Relaxed structures: La2Y2PSbBi2

Biaxial strain was applied to La2Y2PSbBi2 in the (100) plane. Positive strain is tensile. Indices refer to the conventional cell of the ordered crystal (P2/m). The atoms and the rest of the lattice relaxed, so that the only stress is the imposed one.

La2Y2PSbBi2 (P2/m), relaxed in LDA (CP2K):
{"group": "P2/m", "cell": {"a": 7.579, "b": 4.334, "c": 7.616, "beta": 109.63}, "sites": [["Bi", "1a", 0, 0, 0], ["Bi", "1e", 0.5, 0.5, 0], ["La", "2n", 0.2668, 0.5, 0.2697], ["P", "1g", 0.5, 0, 0.5], ["Sb", "1f", 0, 0.5, 0.5], ["Y", "2m", 0.2559, 0, 0.7371]]}

La2Y2PSbBi2 (P2/m), -2.4% biaxial strain in the (100) plane, relaxed in r2SCAN (our DFT code):
{"group": "P2/m", "cell": {"a": 7.596, "b": 4.331, "c": 7.892, "beta": 108.91}, "sites": [["Bi", "1a", 0, 0, 0], ["Bi", "1f", 0, 0.5, 0.5], ["La", "2n", 0.27, 0.5, 0.2675], ["P", "1g", 0.5, 0, 0.5], ["Sb", "1e", 0.5, 0.5, 0], ["Y", "2m", 0.2606, 0, 0.7461]]}

La2Y2PSbBi2 (P2/m), -2.4% biaxial strain in the (100) plane, relaxed in PBEsol (our DFT code):
{"group": "P2/m", "cell": {"a": 7.492, "b": 4.262, "c": 7.788, "beta": 108.71}, "sites": [["Bi", "1a", 0, 0, 0], ["Bi", "1f", 0, 0.5, 0.5], ["La", "2n", 0.2711, 0.5, 0.2683], ["P", "1g", 0.5, 0, 0.5], ["Sb", "1e", 0.5, 0.5, 0], ["Y", "2m", 0.2627, 0, 0.745]]}

La2Y2PSbBi2 (P2/m), -2.4% biaxial strain in the (100) plane, relaxed in HSE06 (our DFT code):
{"group": "P2/m", "cell": {"a": 7.571, "b": 4.312, "c": 7.863, "beta": 108.9}, "sites": [["Bi", "1a", 0, 0, 0], ["Bi", "1f", 0, 0.5, 0.5], ["La", "2n", 0.2703, 0.5, 0.2677], ["P", "1g", 0.5, 0, 0.5], ["Sb", "1e", 0.5, 0.5, 0], ["Y", "2m", 0.2607, 0, 0.7461]]}

La2Y2PSbBi2 (P2/m), -2.4% biaxial strain in the (100) plane, relaxed in LDA (CP2K):
{"group": "P2/m", "cell": {"a": 7.433, "b": 4.23, "c": 7.731, "beta": 108.77}, "sites": [["Bi", "1a", 0, 0, 0], ["Bi", "1f", 0, 0.5, 0.5], ["La", "2n", 0.2705, 0.5, 0.2679], ["P", "1g", 0.5, 0, 0.5], ["Sb", "1e", 0.5, 0.5, 0], ["Y", "2m", 0.2618, 0, 0.7448]]}

La2Y2PSbBi2 (P2/m), -1.2% biaxial strain in the (100) plane, relaxed in r2SCAN (our DFT code):
{"group": "P2/m", "cell": {"a": 7.69, "b": 4.384, "c": 7.827, "beta": 109.32}, "sites": [["Bi", "1a", 0, 0, 0], ["Bi", "1f", 0, 0.5, 0.5], ["La", "2n", 0.2696, 0.5, 0.2671], ["P", "1g", 0.5, 0, 0.5], ["Sb", "1e", 0.5, 0.5, 0], ["Y", "2m", 0.261, 0, 0.7458]]}

La2Y2PSbBi2 (P2/m), -1.2% biaxial strain in the (100) plane, relaxed in PBEsol (our DFT code):
{"group": "P2/m", "cell": {"a": 7.584, "b": 4.314, "c": 7.711, "beta": 109.15}, "sites": [["Bi", "1a", 0, 0, 0], ["Bi", "1f", 0, 0.5, 0.5], ["La", "2n", 0.2708, 0.5, 0.2679], ["P", "1g", 0.5, 0, 0.5], ["Sb", "1e", 0.5, 0.5, 0], ["Y", "2m", 0.2631, 0, 0.7447]]}

La2Y2PSbBi2 (P2/m), -1.2% biaxial strain in the (100) plane, relaxed in HSE06 (our DFT code):
{"group": "P2/m", "cell": {"a": 7.664, "b": 4.366, "c": 7.8, "beta": 109.3}, "sites": [["Bi", "1a", 0, 0, 0], ["Bi", "1f", 0, 0.5, 0.5], ["La", "2n", 0.2698, 0.5, 0.2673], ["P", "1g", 0.5, 0, 0.5], ["Sb", "1e", 0.5, 0.5, 0], ["Y", "2m", 0.261, 0, 0.7457]]}

La2Y2PSbBi2 (P2/m), -1.2% biaxial strain in the (100) plane, relaxed in LDA (CP2K):
{"group": "P2/m", "cell": {"a": 7.524, "b": 4.282, "c": 7.655, "beta": 109.2}, "sites": [["Bi", "1a", 0, 0, 0], ["Bi", "1f", 0, 0.5, 0.5], ["La", "2n", 0.2701, 0.5, 0.2673], ["P", "1g", 0.5, 0, 0.5], ["Sb", "1e", 0.5, 0.5, 0], ["Y", "2m", 0.2623, 0, 0.7445]]}

La2Y2PSbBi2 (P2/m), +1.2% biaxial strain in the (100) plane, relaxed in r2SCAN (our DFT code):
{"group": "P2/m", "cell": {"a": 7.699, "b": 4.491, "c": 7.877, "beta": 110.16}, "sites": [["Bi", "1a", 0, 0, 0], ["Bi", "1e", 0.5, 0.5, 0], ["La", "2n", 0.2661, 0.5, 0.2689], ["P", "1g", 0.5, 0, 0.5], ["Sb", "1f", 0, 0.5, 0.5], ["Y", "2m", 0.2552, 0, 0.7381]]}

La2Y2PSbBi2 (P2/m), +1.2% biaxial strain in the (100) plane, relaxed in PBEsol (our DFT code):
{"group": "P2/m", "cell": {"a": 7.556, "b": 4.419, "c": 7.768, "beta": 110.05}, "sites": [["Bi", "1a", 0, 0, 0], ["Bi", "1e", 0.5, 0.5, 0], ["La", "2n", 0.2669, 0.5, 0.2702], ["P", "1g", 0.5, 0, 0.5], ["Sb", "1f", 0, 0.5, 0.5], ["Y", "2m", 0.2563, 0, 0.7357]]}

La2Y2PSbBi2 (P2/m), +1.2% biaxial strain in the (100) plane, relaxed in HSE06 (our DFT code):
{"group": "P2/m", "cell": {"a": 7.673, "b": 4.472, "c": 7.851, "beta": 110.15}, "sites": [["Bi", "1a", 0, 0, 0], ["Bi", "1e", 0.5, 0.5, 0], ["La", "2n", 0.2662, 0.5, 0.269], ["P", "1g", 0.5, 0, 0.5], ["Sb", "1f", 0, 0.5, 0.5], ["Y", "2m", 0.2554, 0, 0.738]]}

La2Y2PSbBi2 (P2/m), +1.2% biaxial strain in the (100) plane, relaxed in LDA (CP2K):
{"group": "P2/m", "cell": {"a": 7.502, "b": 4.386, "c": 7.707, "beta": 110.08}, "sites": [["Bi", "1a", 0, 0, 0], ["Bi", "1e", 0.5, 0.5, 0], ["La", "2n", 0.2663, 0.5, 0.2694], ["P", "1g", 0.5, 0, 0.5], ["Sb", "1f", 0, 0.5, 0.5], ["Y", "2m", 0.2565, 0, 0.7364]]}

La2Y2PSbBi2 (P2/m), +2.4% biaxial strain in the (100) plane, relaxed in r2SCAN (our DFT code):
{"group": "P2/m", "cell": {"a": 7.634, "b": 4.544, "c": 7.97, "beta": 110.59}, "sites": [["Bi", "1a", 0, 0, 0], ["Bi", "1e", 0.5, 0.5, 0], ["La", "2n", 0.2655, 0.5, 0.2685], ["P", "1g", 0.5, 0, 0.5], ["Sb", "1f", 0, 0.5, 0.5], ["Y", "2m", 0.256, 0, 0.7375]]}

La2Y2PSbBi2 (P2/m), +2.4% biaxial strain in the (100) plane, relaxed in PBEsol (our DFT code):
{"group": "P2/m", "cell": {"a": 7.478, "b": 4.471, "c": 7.861, "beta": 110.52}, "sites": [["Bi", "1a", 0, 0, 0], ["Bi", "1e", 0.5, 0.5, 0], ["La", "2n", 0.2663, 0.5, 0.2699], ["P", "1g", 0.5, 0, 0.5], ["Sb", "1f", 0, 0.5, 0.5], ["Y", "2m", 0.2572, 0, 0.7349]]}

La2Y2PSbBi2 (P2/m), +2.4% biaxial strain in the (100) plane, relaxed in HSE06 (our DFT code):
{"group": "P2/m", "cell": {"a": 7.607, "b": 4.525, "c": 7.944, "beta": 110.59}, "sites": [["Bi", "1a", 0, 0, 0], ["Bi", "1e", 0.5, 0.5, 0], ["La", "2n", 0.2654, 0.5, 0.2685], ["P", "1g", 0.5, 0, 0.5], ["Sb", "1f", 0, 0.5, 0.5], ["Y", "2m", 0.2563, 0, 0.7373]]}

La2Y2PSbBi2 (P2/m), +2.4% biaxial strain in the (100) plane, relaxed in LDA (CP2K):
{"group": "P2/m", "cell": {"a": 7.426, "b": 4.438, "c": 7.798, "beta": 110.54}, "sites": [["Bi", "1a", 0, 0, 0], ["Bi", "1e", 0.5, 0.5, 0], ["La", "2n", 0.2657, 0.5, 0.2692], ["P", "1g", 0.5, 0, 0.5], ["Sb", "1f", 0, 0.5, 0.5], ["Y", "2m", 0.2573, 0, 0.7356]]}

La2Y2PSbBi2 (P2/m), +2.4% biaxial strain in the (100) plane, other dimensions held, relaxed in r2SCAN (our DFT code):
{"group": "P2/m", "cell": {"a": 7.784, "b": 4.544, "c": 7.97, "beta": 110.17}, "sites": [["Bi", "1a", 0, 0, 0], ["Bi", "1e", 0.5, 0.5, 0], ["La", "2n", 0.266, 0.5, 0.2687], ["P", "1g", 0.5, 0, 0.5], ["Sb", "1f", 0, 0.5, 0.5], ["Y", "2m", 0.255, 0, 0.7382]]}

La2Y2PSbBi2 (P2/m), +2.4% biaxial strain in the (100) plane, other dimensions held, relaxed in PBEsol (our DFT code):
{"group": "P2/m", "cell": {"a": 7.655, "b": 4.471, "c": 7.861, "beta": 110.02}, "sites": [["Bi", "1a", 0, 0, 0], ["Bi", "1e", 0.5, 0.5, 0], ["La", "2n", 0.2668, 0.5, 0.2701], ["P", "1g", 0.5, 0, 0.5], ["Sb", "1f", 0, 0.5, 0.5], ["Y", "2m", 0.2563, 0, 0.7355]]}

La2Y2PSbBi2 (P2/m), +2.4% biaxial strain in the (100) plane, other dimensions held, relaxed in HSE06 (our DFT code):
{"group": "P2/m", "cell": {"a": 7.758, "b": 4.525, "c": 7.944, "beta": 110.15}, "sites": [["Bi", "1a", 0, 0, 0], ["Bi", "1e", 0.5, 0.5, 0], ["La", "2n", 0.266, 0.5, 0.2688], ["P", "1g", 0.5, 0, 0.5], ["Sb", "1f", 0, 0.5, 0.5], ["Y", "2m", 0.2553, 0, 0.7381]]}

La2Y2PSbBi2 (P2/m), +2.4% biaxial strain in the (100) plane, other dimensions held, relaxed in LDA (CP2K):
{"group": "P2/m", "cell": {"a": 7.6, "b": 4.438, "c": 7.798, "beta": 110.07}, "sites": [["Bi", "1a", 0, 0, 0], ["Bi", "1e", 0.5, 0.5, 0], ["La", "2n", 0.2661, 0.5, 0.2693], ["P", "1g", 0.5, 0, 0.5], ["Sb", "1f", 0, 0.5, 0.5], ["Y", "2m", 0.2566, 0, 0.7362]]}
